Relaxed structures: Ca2Pd3In

In Ca2Pd3In, every Ca atom was replaced by Mg or Sr. Each began in the structure of Ca2Pd3In, and the atoms and the lattice relaxed within its symmetry.

Ca2Pd3In (R-3m), relaxed in rVV10 (VASP):
{"group": "R-3m", "cell": {"a": 5.786, "c": 13.096}, "sites": [["Ca", "6c", 0, 0, 0.3736], ["In", "3a", 0, 0, 0], ["Pd", "9d", 0, 0.5, 0.5]]}

Ca2Pd3In (R-3m), relaxed in r2SCAN+D3(BJ)-ATM (our DFT code):
{"group": "R-3m", "cell": {"a": 5.683, "c": 12.867}, "sites": [["Ca", "6c", 0, 0, 0.3736], ["In", "3a", 0, 0, 0], ["Pd", "9d", 0, 0.5, 0.5]]}

Ca2Pd3In (R-3m), relaxed in HSEsol (our DFT code):
{"group": "R-3m", "cell": {"a": 5.7, "c": 12.694}, "sites": [["Ca", "6c", 0, 0, 0.3723], ["In", "3a", 0, 0, 0], ["Pd", "9d", 0, 0.5, 0.5]]}

Ca2Pd3In (R-3m), relaxed in optB88-vdW (CP2K):
{"group": "R-3m", "cell": {"a": 5.74, "c": 13.054}, "sites": [["Ca", "6c", 0, 0, 0.3739], ["In", "3a", 0, 0, 0], ["Pd", "9d", 0, 0.5, 0.5]]}

Mg2Pd3In (R-3m), unstable to distortion according to a learned potential, relaxed in PBEsol (our DFT code):
{"group": "R-3m", "cell": {"a": 5.472, "c": 12.381}, "sites": [["In", "3a", 0, 0, 0], ["Mg", "6c", 0, 0, 0.3767], ["Pd", "9d", 0, 0.5, 0.5]]}

Mg2Pd3In (R-3m), unstable to distortion according to a learned potential, relaxed in r2SCAN+D3(BJ)-ATM (our DFT code):
{"group": "R-3m", "cell": {"a": 5.489, "c": 12.363}, "sites": [["In", "3a", 0, 0, 0], ["Mg", "6c", 0, 0, 0.3765], ["Pd", "9d", 0, 0.5, 0.5]]}

Mg2Pd3In (R-3m), unstable to distortion according to a learned potential, relaxed in MS-B86bl (VASP):
{"group": "R-3m", "cell": {"a": 5.497, "c": 12.469}, "sites": [["In", "3a", 0, 0, 0], ["Mg", "6c", 0, 0, 0.3768], ["Pd", "9d", 0, 0.5, 0.5]]}

Mg2Pd3In (R-3m), unstable to distortion according to a learned potential, relaxed in HSE06 (our DFT code):
{"group": "R-3m", "cell": {"a": 5.557, "c": 12.31}, "sites": [["In", "3a", 0, 0, 0], ["Mg", "6c", 0, 0, 0.3748], ["Pd", "9d", 0, 0.5, 0.5]]}

Mg2Pd3In (R-3m), unstable to distortion according to a learned potential, relaxed in HSEsol (our DFT code):
{"group": "R-3m", "cell": {"a": 5.497, "c": 12.22}, "sites": [["In", "3a", 0, 0, 0], ["Mg", "6c", 0, 0, 0.3752], ["Pd", "9d", 0, 0.5, 0.5]]}

Sr2Pd3In (R-3m), relaxed in PBEsol (our DFT code):
{"group": "R-3m", "cell": {"a": 5.807, "c": 13.075}, "sites": [["In", "3a", 0, 0, 0], ["Pd", "9d", 0, 0.5, 0.5], ["Sr", "6c", 0, 0, 0.374]]}

Sr2Pd3In (R-3m), relaxed in rVV10 (VASP):
{"group": "R-3m", "cell": {"a": 5.961, "c": 13.367}, "sites": [["In", "3a", 0, 0, 0], ["Pd", "9d", 0, 0.5, 0.5], ["Sr", "6c", 0, 0, 0.3733]]}

Sr2Pd3In (R-3m), relaxed in r2SCAN+D3(BJ)-ATM (our DFT code):
{"group": "R-3m", "cell": {"a": 5.86, "c": 13.098}, "sites": [["In", "3a", 0, 0, 0], ["Pd", "9d", 0, 0.5, 0.5], ["Sr", "6c", 0, 0, 0.3732]]}

Sr2Pd3In (R-3m), relaxed in MS-B86bl (VASP):
{"group": "R-3m", "cell": {"a": 5.897, "c": 13.24}, "sites": [["In", "3a", 0, 0, 0], ["Pd", "9d", 0, 0.5, 0.5], ["Sr", "6c", 0, 0, 0.3736]]}

Sr2Pd3In (R-3m), relaxed in HSE06 (our DFT code):
{"group": "R-3m", "cell": {"a": 5.945, "c": 13.076}, "sites": [["In", "3a", 0, 0, 0], ["Pd", "9d", 0, 0.5, 0.5], ["Sr", "6c", 0, 0, 0.3711]]}

Sr2Pd3In (R-3m), relaxed in HSEsol (our DFT code):
{"group": "R-3m", "cell": {"a": 5.853, "c": 12.936}, "sites": [["In", "3a", 0, 0, 0], ["Pd", "9d", 0, 0.5, 0.5], ["Sr", "6c", 0, 0, 0.3719]]}

Sr2Pd3In (R-3m), relaxed in optB88-vdW (CP2K):
{"group": "R-3m", "cell": {"a": 5.919, "c": 13.303}, "sites": [["In", "3a", 0, 0, 0], ["Pd", "9d", 0, 0.5, 0.5], ["Sr", "6c", 0, 0, 0.3735]]}

Sr2Pd3In (R-3m), held on the lattice of Ca2Pd3In, relaxed in r2SCAN (our DFT code):
{"group": "R-3m", "cell": {"a": 5.711, "c": 12.909}, "sites": [["In", "3a", 0, 0, 0], ["Pd", "9d", 0, 0.5, 0.5], ["Sr", "6c", 0, 0, 0.3749]]}

Sr2Pd3In (R-3m), held on the lattice of Ca2Pd3In, relaxed in PBEsol (our DFT code):
{"group": "R-3m", "cell": {"a": 5.649, "c": 12.852}, "sites": [["In", "3a", 0, 0, 0], ["Pd", "9d", 0, 0.5, 0.5], ["Sr", "6c", 0, 0, 0.3755]]}

Sr2Pd3In (R-3m), held on the lattice of Ca2Pd3In, relaxed in r2SCAN+D3(BJ)-ATM (our DFT code):
{"group": "R-3m", "cell": {"a": 5.683, "c": 12.867}, "sites": [["In", "3a", 0, 0, 0], ["Pd", "9d", 0, 0.5, 0.5], ["Sr", "6c", 0, 0, 0.3751]]}

Sr2Pd3In (R-3m), held on the lattice of Ca2Pd3In, relaxed in MS-B86bl (VASP):
{"group": "R-3m", "cell": {"a": 5.724, "c": 13.009}, "sites": [["In", "3a", 0, 0, 0], ["Pd", "9d", 0, 0.5, 0.5], ["Sr", "6c", 0, 0, 0.3752]]}

Sr2Pd3In (R-3m), held on the lattice of Ca2Pd3In, relaxed in HSE06 (our DFT code):
{"group": "R-3m", "cell": {"a": 5.779, "c": 12.814}, "sites": [["In", "3a", 0, 0, 0], ["Pd", "9d", 0, 0.5, 0.5], ["Sr", "6c", 0, 0, 0.373]]}

Sr2Pd3In (R-3m), held on the lattice of Ca2Pd3In, relaxed in HSEsol (our DFT code):
{"group": "R-3m", "cell": {"a": 5.7, "c": 12.697}, "sites": [["In", "3a", 0, 0, 0], ["Pd", "9d", 0, 0.5, 0.5], ["Sr", "6c", 0, 0, 0.3737]]}
